Relaxed structures: Hf3Ti3C4

In Hf3Ti3C4, every Ti atom was replaced by Cr, Zr or Nb. Each began in the structure of Hf3Ti3C4, and the atoms and the lattice relaxed within its symmetry.

Hf3Cr3C4 (P3m1), spin-polarized, unstable to distortion according to a learned potential, relaxed in PBEsol (VASP):
{"group": "P3m1", "cell": {"a": 3.133, "c": 14.233}, "sites": [["C", "1b", "1/3", "2/3", 0.0858], ["C", "1b", "1/3", "2/3", 0.4214], ["C", "1c", "2/3", "1/3", 0.6211], ["C", "1c", "2/3", "1/3", 0.8831], ["Cr", "1b", "1/3", "2/3", 0.6783], ["Cr", "1b", "1/3", "2/3", 0.8258], ["Cr", "1c", "2/3", "1/3", 0.1447], ["Hf", "1a", 0, 0, 0.5184], ["Hf", "1a", 0, 0, 0.9854], ["Hf", "1c", "2/3", "1/3", 0.3361]]}

Hf3Zr3C4 (P3m1), unstable to distortion according to a learned potential, relaxed in r2SCAN (VASP):
{"group": "P3m1", "cell": {"a": 3.291, "c": 16.431}, "sites": [["C", "1b", "1/3", "2/3", 0.0839], ["C", "1b", "1/3", "2/3", 0.4147], ["C", "1c", "2/3", "1/3", 0.5822], ["C", "1c", "2/3", "1/3", 0.9173], ["Hf", "1a", 0, 0, 0.0005], ["Hf", "1a", 0, 0, 0.4997], ["Hf", "1c", "2/3", "1/3", 0.3452], ["Zr", "1b", "1/3", "2/3", 0.6554], ["Zr", "1b", "1/3", "2/3", 0.8444], ["Zr", "1c", "2/3", "1/3", 0.1566]]}

Hf3Zr3C4 (P3m1), unstable to distortion according to a learned potential, relaxed in PBEsol (VASP):
{"group": "P3m1", "cell": {"a": 3.27, "c": 16.3}, "sites": [["C", "1b", "1/3", "2/3", 0.0839], ["C", "1b", "1/3", "2/3", 0.415], ["C", "1c", "2/3", "1/3", 0.5826], ["C", "1c", "2/3", "1/3", 0.917], ["Hf", "1a", 0, 0, 0.0004], ["Hf", "1a", 0, 0, 0.4997], ["Hf", "1c", "2/3", "1/3", 0.3449], ["Zr", "1b", "1/3", "2/3", 0.6557], ["Zr", "1b", "1/3", "2/3", 0.8441], ["Zr", "1c", "2/3", "1/3", 0.1567]]}

Hf3Nb3C4 (P3m1), unstable to distortion according to a learned potential, relaxed in r2SCAN (VASP):
{"group": "P3m1", "cell": {"a": 3.216, "c": 15.794}, "sites": [["C", "1b", "1/3", "2/3", 0.0858], ["C", "1b", "1/3", "2/3", 0.4153], ["C", "1c", "2/3", "1/3", 0.592], ["C", "1c", "2/3", "1/3", 0.9086], ["Hf", "1a", 0, 0, 0.5039], ["Hf", "1a", 0, 0, 0.9968], ["Hf", "1c", "2/3", "1/3", 0.3404], ["Nb", "1b", "1/3", "2/3", 0.6631], ["Nb", "1b", "1/3", "2/3", 0.8372], ["Nb", "1c", "2/3", "1/3", 0.1568]]}

Hf3Nb3C4 (P3m1), unstable to distortion according to a learned potential, relaxed in PBEsol (VASP):
{"group": "P3m1", "cell": {"a": 3.185, "c": 15.731}, "sites": [["C", "1b", "1/3", "2/3", 0.0858], ["C", "1b", "1/3", "2/3", 0.4153], ["C", "1c", "2/3", "1/3", 0.5921], ["C", "1c", "2/3", "1/3", 0.9088], ["Hf", "1a", 0, 0, 0.5036], ["Hf", "1a", 0, 0, 0.9972], ["Hf", "1c", "2/3", "1/3", 0.3395], ["Nb", "1b", "1/3", "2/3", 0.6632], ["Nb", "1b", "1/3", "2/3", 0.8373], ["Nb", "1c", "2/3", "1/3", 0.1573]]}

Hf3Zr3C4 (P3m1), held on the lattice of Hf3Ti3C4, relaxed in r2SCAN (VASP):
{"group": "P3m1", "cell": {"a": 3.187, "c": 15.757}, "sites": [["C", "1b", "1/3", "2/3", 0.0854], ["C", "1b", "1/3", "2/3", 0.4135], ["C", "1c", "2/3", "1/3", 0.5846], ["C", "1c", "2/3", "1/3", 0.915], ["Hf", "1a", 0, 0, 0.0001], ["Hf", "1a", 0, 0, 0.4999], ["Hf", "1c", "2/3", "1/3", 0.3401], ["Zr", "1b", "1/3", "2/3", 0.6612], ["Zr", "1b", "1/3", "2/3", 0.8386], ["Zr", "1c", "2/3", "1/3", 0.1616]]}

Hf3Zr3C4 (P3m1), held on the lattice of Hf3Ti3C4, relaxed in PBEsol (VASP):
{"group": "P3m1", "cell": {"a": 3.166, "c": 15.631}, "sites": [["C", "1b", "1/3", "2/3", 0.0855], ["C", "1b", "1/3", "2/3", 0.4136], ["C", "1c", "2/3", "1/3", 0.5851], ["C", "1c", "2/3", "1/3", 0.9145], ["Hf", "1a", 0, 0, 0.5], ["Hf", "1a", 0, 0, 0], ["Hf", "1c", "2/3", "1/3", 0.3396], ["Zr", "1b", "1/3", "2/3", 0.6618], ["Zr", "1b", "1/3", "2/3", 0.8379], ["Zr", "1c", "2/3", "1/3", 0.162]]}
